Relaxed structures: Ba2Cu3O5

In Ba2Cu3O5, one Cu atom in 15 (4-fold site) was replaced by Li, Cr or Zn. All runs used one cell of 50 atoms, in which the atoms and the lattice relaxed.

Ba2Cu3O5 (C2/m), relaxed in r2SCAN:
{"group": "C2/m", "cell": {"a": 5.488, "b": 18.315, "c": 3.798, "beta": 133.75}, "sites": [["Ba", "4g", 0, 0.3901, 0], ["Cu", "2a", 0, 0, 0], ["Cu", "4g", 0, 0.222, 0], ["O", "2d", 0, 0.5, 0.5], ["O", "4g", 0, 0.1031, 0], ["O", "4h", 0, 0.2508, 0.5]]}

Ba2Cu3O5 (C2/m), relaxed in PBEsol:
{"group": "C2/m", "cell": {"a": 5.45, "b": 18.153, "c": 3.761, "beta": 133.58}, "sites": [["Ba", "4g", 0, 0.3901, 0], ["Cu", "2a", 0, 0, 0], ["Cu", "4g", 0, 0.2203, 0], ["O", "2d", 0, 0.5, 0.5], ["O", "4g", 0, 0.1038, 0], ["O", "4h", 0, 0.2514, 0.5]]}

Ba2Cu3O5 (C2/m), relaxed in HSE06:
{"group": "C2/m", "cell": {"a": 5.48, "b": 18.724, "c": 3.792, "beta": 133.72}, "sites": [["Ba", "4g", 0, 0.3912, 0], ["Cu", "2a", 0, 0, 0], ["Cu", "4g", 0, 0.2261, 0], ["O", "2d", 0, 0.5, 0.5], ["O", "4g", 0, 0.0996, 0], ["O", "4h", 0, 0.2517, 0.5]]}

Li substituting for Cu (4-fold site) in Ba2Cu3O5 (C2/m), 1 in 15, relaxed in r2SCAN:
{"group": "C2/m", "cell": {"a": 11.985, "b": 18.368, "c": 8.521, "beta": 132.69}, "sites": [["Ba", "4g", 0, 0.3881, 0], ["Ba", "8j", 0.1018, 0.1083, 0.3995], ["Ba", "8j", 0.2028, 0.3912, 0.7999], ["Cu", "4g", 0, 0.2161, 0], ["Cu", "4i", 0.0948, 0.5, 0.3923], ["Cu", "4i", 0.1989, 0, 0.7985], ["Cu", "8j", 0.0993, 0.2767, 0.3987], ["Cu", "8j", 0.1996, 0.2216, 0.8014], ["Li", "2a", 0, 0, 0], ["O", "2c", 0, 0, 0.5], ["O", "4g", 0, 0.1067, 0], ["O", "4h", 0, 0.2489, 0.5], ["O", "4i", 0.0966, 0.5, 0.8943], ["O", "4i", 0.2187, 0, 0.3291], ["O", "8j", 0.0957, 0.397, 0.3942], ["O", "8j", 0.0992, 0.255, 0.8989], ["O", "8j", 0.1983, 0.1028, 0.7994], ["O", "8j", 0.2053, 0.2513, 0.3069]]}

Li substituting for Cu (4-fold site) in Ba2Cu3O5 (C2/m), 1 in 15, relaxed in PBEsol:
{"group": "C2/m", "cell": {"a": 11.88, "b": 18.173, "c": 8.452, "beta": 132.46}, "sites": [["Ba", "4g", 0, 0.3883, 0], ["Ba", "8j", 0.1017, 0.1087, 0.3993], ["Ba", "8j", 0.2028, 0.391, 0.7999], ["Cu", "4g", 0, 0.2155, 0], ["Cu", "4i", 0.0951, 0.5, 0.3927], ["Cu", "4i", 0.1992, 0, 0.7986], ["Cu", "8j", 0.0997, 0.2791, 0.3994], ["Cu", "8j", 0.1991, 0.2198, 0.8012], ["Li", "2a", 0, 0, 0], ["O", "2c", 0, 0, 0.5], ["O", "4g", 0, 0.1065, 0], ["O", "4h", 0, 0.2485, 0.5], ["O", "4i", 0.0971, 0.5, 0.8948], ["O", "4i", 0.2175, 0, 0.3275], ["O", "8j", 0.096, 0.3958, 0.3947], ["O", "8j", 0.0994, 0.2558, 0.8992], ["O", "8j", 0.1983, 0.1036, 0.7992], ["O", "8j", 0.204, 0.2502, 0.3049]]}

Cr substituting for Cu (4-fold site) in Ba2Cu3O5 (C2/m), 1 in 15, spin-polarized, relaxed in r2SCAN:
{"group": "C2/m", "cell": {"a": 12.041, "b": 18.42, "c": 8.561, "beta": 133.02}, "sites": [["Ba", "4g", 0, 0.391, 0], ["Ba", "8j", 0.1021, 0.1108, 0.4052], ["Ba", "8j", 0.1963, 0.3883, 0.7977], ["Cr", "2a", 0, 0, 0], ["Cu", "4g", 0, 0.2239, 0], ["Cu", "4i", 0.0994, 0.5, 0.4003], ["Cu", "4i", 0.199, 0, 0.8017], ["Cu", "8j", 0.1001, 0.2775, 0.4007], ["Cu", "8j", 0.2008, 0.2205, 0.8013], ["O", "2c", 0, 0, 0.5], ["O", "4g", 0, 0.1023, 0], ["O", "4h", 0, 0.2471, 0.5], ["O", "4i", 0.1011, 0.5, 0.8995], ["O", "4i", 0.192, 0, 0.2881], ["O", "8j", 0.0996, 0.2544, 0.8997], ["O", "8j", 0.1008, 0.3968, 0.4015], ["O", "8j", 0.1993, 0.1029, 0.8006], ["O", "8j", 0.2, 0.2473, 0.3014]]}

Cr substituting for Cu (4-fold site) in Ba2Cu3O5 (C2/m), 1 in 15, spin-polarized, relaxed in PBEsol:
{"group": "C2/m", "cell": {"a": 11.959, "b": 18.178, "c": 8.499, "beta": 132.82}, "sites": [["Ba", "4g", 0, 0.3906, 0], ["Ba", "8j", 0.1021, 0.1115, 0.408], ["Ba", "8j", 0.1946, 0.3883, 0.7972], ["Cr", "2a", 0, 0, 0], ["Cu", "4g", 0, 0.2221, 0], ["Cu", "4i", 0.1009, 0.5, 0.402], ["Cu", "4i", 0.1991, 0, 0.8032], ["Cu", "8j", 0.1009, 0.2798, 0.4012], ["Cu", "8j", 0.2003, 0.2207, 0.8007], ["O", "2c", 0, 0, 0.5], ["O", "4g", 0, 0.1001, 0], ["O", "4h", 0, 0.2472, 0.5], ["O", "4i", 0.0987, 0.5, 0.8958], ["O", "4i", 0.1906, 0, 0.286], ["O", "8j", 0.0999, 0.2517, 0.8999], ["O", "8j", 0.1016, 0.3958, 0.4025], ["O", "8j", 0.199, 0.2479, 0.2982], ["O", "8j", 0.1999, 0.1037, 0.8021]]}

Zn substituting for Cu (4-fold site) in Ba2Cu3O5 (C2/m), 1 in 15, relaxed in r2SCAN:
{"group": "C2/m", "cell": {"a": 12.034, "b": 18.334, "c": 8.555, "beta": 132.69}, "sites": [["Ba", "4g", 0, 0.3907, 0], ["Ba", "8j", 0.1025, 0.1104, 0.4043], ["Ba", "8j", 0.199, 0.3892, 0.7986], ["Cu", "4g", 0, 0.2241, 0], ["Cu", "4i", 0.0962, 0.5, 0.395], ["Cu", "4i", 0.1975, 0, 0.7988], ["Cu", "8j", 0.0996, 0.2778, 0.3994], ["Cu", "8j", 0.1997, 0.2218, 0.8], ["O", "2c", 0, 0, 0.5], ["O", "4g", 0, 0.1015, 0], ["O", "4h", 0, 0.2493, 0.5], ["O", "4i", 0.0948, 0.5, 0.8904], ["O", "4i", 0.2159, 0, 0.3246], ["O", "8j", 0.0971, 0.3966, 0.396], ["O", "8j", 0.1003, 0.2518, 0.9007], ["O", "8j", 0.1985, 0.1027, 0.7999], ["O", "8j", 0.1999, 0.2488, 0.2999], ["Zn", "2a", 0, 0, 0]]}

Zn substituting for Cu (4-fold site) in Ba2Cu3O5 (C2/m), 1 in 15, relaxed in PBEsol:
{"group": "C2/m", "cell": {"a": 11.931, "b": 18.161, "c": 8.485, "beta": 132.5}, "sites": [["Ba", "4g", 0, 0.3904, 0], ["Ba", "8j", 0.1025, 0.1105, 0.4045], ["Ba", "8j", 0.1987, 0.389, 0.7983], ["Cu", "4g", 0, 0.2219, 0], ["Cu", "4i", 0.0963, 0.5, 0.3951], ["Cu", "4i", 0.198, 0, 0.7997], ["Cu", "8j", 0.0996, 0.2794, 0.3993], ["Cu", "8j", 0.1997, 0.2201, 0.8001], ["O", "2c", 0, 0, 0.5], ["O", "4g", 0, 0.1026, 0], ["O", "4h", 0, 0.2489, 0.5], ["O", "4i", 0.0958, 0.5, 0.892], ["O", "4i", 0.2145, 0, 0.3225], ["O", "8j", 0.0973, 0.3957, 0.3962], ["O", "8j", 0.1002, 0.2521, 0.9005], ["O", "8j", 0.1985, 0.1034, 0.8001], ["O", "8j", 0.2002, 0.2484, 0.3002], ["Zn", "2a", 0, 0, 0]]}

Zn substituting for Cu (4-fold site) in Ba2Cu3O5 (C2/m), 1 in 15, relaxed in HSE06:
{"group": "C2/m", "cell": {"a": 11.988, "b": 18.731, "c": 8.53, "beta": 132.38}, "sites": [["Ba", "4g", 0, 0.3928, 0], ["Ba", "8j", 0.103, 0.1085, 0.4044], ["Ba", "8j", 0.1986, 0.3906, 0.7991], ["Cu", "4g", 0, 0.228, 0], ["Cu", "4i", 0.0968, 0.5, 0.3961], ["Cu", "4i", 0.1957, 0, 0.7964], ["Cu", "8j", 0.0996, 0.2727, 0.3997], ["Cu", "8j", 0.1996, 0.2245, 0.8003], ["O", "2c", 0, 0, 0.5], ["O", "4g", 0, 0.099, 0], ["O", "4h", 0, 0.2472, 0.5], ["O", "4i", 0.0894, 0.5, 0.8825], ["O", "4i", 0.219, 0, 0.3291], ["O", "8j", 0.0974, 0.4007, 0.3967], ["O", "8j", 0.0996, 0.2546, 0.9001], ["O", "8j", 0.1979, 0.0999, 0.7992], ["O", "8j", 0.2003, 0.2469, 0.3007], ["Zn", "2a", 0, 0, 0]]}
